Relaxed structures: Pd3In

Shear strain was applied to Pd3In between [100] and [001]. The strain is the decrease of the right angle between them, in hundredths of a radian. Only the atoms relaxed in the strained cells.

Pd3In (I4/mmm), relaxed in r2SCAN (VASP):
{"group": "I4/mmm", "cell": {"a": 4.126, "c": 7.548}, "sites": [["In", "2b", 0, 0, 0.5], ["Pd", "2a", 0, 0, 0], ["Pd", "4d", 0, 0.5, 0.25]]}

Pd3In (I4/mmm), relaxed in WC (GPAW):
{"group": "I4/mmm", "cell": {"a": 4.096, "c": 7.512}, "sites": [["In", "2b", 0, 0, 0.5], ["Pd", "2a", 0, 0, 0], ["Pd", "4d", 0, 0.5, 0.25]]}

Pd3In (I4/mmm), relaxed in SOGGA (VASP):
{"group": "I4/mmm", "cell": {"a": 4.069, "c": 7.475}, "sites": [["In", "2b", 0, 0, 0.5], ["Pd", "2a", 0, 0, 0], ["Pd", "4d", 0, 0.5, 0.25]]}

Pd3In (I4/mmm), relaxed in r2SCAN+rVV10 (VASP):
{"group": "I4/mmm", "cell": {"a": 4.11, "c": 7.522}, "sites": [["In", "2b", 0, 0, 0.5], ["Pd", "2a", 0, 0, 0], ["Pd", "4d", 0, 0.5, 0.25]]}

Pd3In (I4/mmm), relaxed in vdW-DF (SIESTA):
{"group": "I4/mmm", "cell": {"a": 4.271, "c": 7.665}, "sites": [["In", "2b", 0, 0, 0.5], ["Pd", "2a", 0, 0, 0], ["Pd", "4d", 0, 0.5, 0.25]]}

Pd3In (I4/mmm), +1.2% shear strain between [100] and [001], relaxed in r2SCAN (VASP):
{"group": "C2/m", "cell": {"a": 8.559, "b": 4.126, "c": 4.126, "beta": 118.13}, "sites": [["In", "2d", 0, 0.5, 0.5], ["Pd", "2a", 0, 0, 0], ["Pd", "4i", 0.25, 0.5, 0.2501]]}

Pd3In (I4/mmm), +1.2% shear strain between [100] and [001], relaxed in PBEsol (VASP):
{"group": "C2/m", "cell": {"a": 8.495, "b": 4.087, "c": 4.087, "beta": 118.07}, "sites": [["In", "2d", 0, 0.5, 0.5], ["Pd", "2a", 0, 0, 0], ["Pd", "4i", 0.25, 0.5, 0.2501]]}

Pd3In (I4/mmm), +2.4% shear strain between [100] and [001], relaxed in r2SCAN (VASP):
{"group": "C2/m", "cell": {"a": 8.515, "b": 4.126, "c": 4.127, "beta": 117.6}, "sites": [["In", "2d", 0, 0.5, 0.5], ["Pd", "2a", 0, 0, 0], ["Pd", "4i", 0.25, 0.5, 0.2503]]}

Pd3In (I4/mmm), +2.4% shear strain between [100] and [001], relaxed in PBEsol (VASP):
{"group": "C2/m", "cell": {"a": 8.452, "b": 4.087, "c": 4.087, "beta": 117.54}, "sites": [["In", "2d", 0, 0.5, 0.5], ["Pd", "2a", 0, 0, 0], ["Pd", "4i", 0.25, 0.5, 0.2501]]}

Pd3In (I4/mmm), +3.6% shear strain between [100] and [001], relaxed in r2SCAN (VASP):
{"group": "C2/m", "cell": {"a": 8.472, "b": 4.126, "c": 4.127, "beta": 117.07}, "sites": [["In", "2d", 0, 0.5, 0.5], ["Pd", "2a", 0, 0, 0], ["Pd", "4i", 0.2499, 0.5, 0.2503]]}

Pd3In (I4/mmm), +3.6% shear strain between [100] and [001], relaxed in PBEsol (VASP):
{"group": "C2/m", "cell": {"a": 8.409, "b": 4.087, "c": 4.088, "beta": 117.0}, "sites": [["In", "2d", 0, 0.5, 0.5], ["Pd", "2a", 0, 0, 0], ["Pd", "4i", 0.2499, 0.5, 0.2501]]}

Pd3In (I4/mmm), +3.6% shear strain between [100] and [001], relaxed in WC (GPAW):
{"group": "C2/m", "cell": {"a": 8.427, "b": 4.096, "c": 4.096, "beta": 117.0}, "sites": [["In", "2d", 0, 0.5, 0.5], ["Pd", "2a", 0, 0, 0], ["Pd", "4i", 0.2499, 0.5, 0.2502]]}

Pd3In (I4/mmm), +3.6% shear strain between [100] and [001], relaxed in SOGGA (VASP):
{"group": "C2/m", "cell": {"a": 8.382, "b": 4.069, "c": 4.07, "beta": 116.96}, "sites": [["In", "2d", 0, 0.5, 0.5], ["Pd", "2a", 0, 0, 0], ["Pd", "4i", 0.2499, 0.5, 0.25]]}

Pd3In (I4/mmm), +3.6% shear strain between [100] and [001], relaxed in r2SCAN+rVV10 (VASP):
{"group": "C2/m", "cell": {"a": 8.442, "b": 4.109, "c": 4.11, "beta": 117.05}, "sites": [["In", "2d", 0, 0.5, 0.5], ["Pd", "2a", 0, 0, 0], ["Pd", "4i", 0.2499, 0.5, 0.2503]]}

Pd3In (I4/mmm), +3.6% shear strain between [100] and [001], relaxed in vdW-DF (SIESTA):
{"group": "C2/m", "cell": {"a": 8.642, "b": 4.271, "c": 4.272, "beta": 117.54}, "sites": [["In", "2d", 0, 0.5, 0.5], ["Pd", "2a", 0, 0, 0], ["Pd", "4i", 0.2499, 0.5, 0.2503]]}
